Crystal record: Sb2AlP2As (I4/mmm)

This crystal was derived from In2AlP2As (I4/mmm; itself made from InP by substitution) by replacing In by Sb.

Structure relaxed by PBEsol in the program VASP. Relaxed separately: the machine-learned potential PET-OMAD-S, r2SCAN (VASP) and BEEF-vdW (VASP).

Computing times, on virtual CPUs of a shared Intel Xeon server
Method | k-points | One run
PBEsol (VASP) | 9×9×9 | 47 s on 1 CPU
BEEF-vdW (VASP) | 9×9×9 | 78 s on 1 CPU
r2SCAN (VASP) | 9×9×9 | 1.9 min on 1 CPU
HSE06 (VASP) | 8×8×8 | 6.8 min on 16 CPUs
N12-SX (VASP) | 8×8×8 | 8 min on 16 CPUs
PET-OMAD-S | n/a | under 1 s on 1 CPU
One run is the wall time to compute the 6-atom cell from scratch, at fixed geometry with those k-points, plus any analysis of its bands, orbitals and charges, which differs between methods. HSE06 (VASP) takes its exact exchange from every second k-point along each axis. N12-SX (VASP) takes its exact exchange from every second k-point along each axis.

A machine-learned potential finds that this structure, once disturbed, distorts and gains at least 70 meV per atom. PBEsol: This metal's phonons change too much with the k-mesh or smearing to give. The formation energy's elemental references include orthorhombic P. BEEF-vdW is a GGA with nonlocal correlation for dispersion forces, fitted with surface chemistry in mind. The density of states is a broadened average over interpolated bands, and can be 20% or more from the value at the Fermi level itself.

The crystal is tetragonal, I4/mmm (No. 139), with a = 3.868 Å, c = 16.376 Å. Its sites are Al 2a (0, 0, 0); P 4e (0, 0, 0.1586); As 2b (0, 0, 1/2); Sb 4e (0, 0, 0.3308).

Property | PBEsol | PET-OMAD-S | r2SCAN | BEEF-vdW
Formation energy (eV/atom) | −0.024 | −0.005 | 0.027 | 0.059
Volume per atom (Å³) | 20.42 | 20.40 | 20.77 | 21.32
Bulk modulus (GPa) | 86 | n/a | 84 | 73
Density of states at E_F (states/eV per atom) | 0.21 | n/a | 0.17 | 0.20
Shear modulus (GPa) | 53 | n/a | 58 | 48
Debye temperature from elasticity (K) | 374 | n/a | 391 | 357

It has no band gap in PBEsol. It has none in HSE06 or N12-SX either. With 13×13×13 k-points in place of 9×9×9, PBEsol gives a density of states at E_F of 0.28 states/eV per atom.

At 0 K, PBEsol finds it unstable, with imaginary vibration at the zone centre (down to 108i cm⁻¹).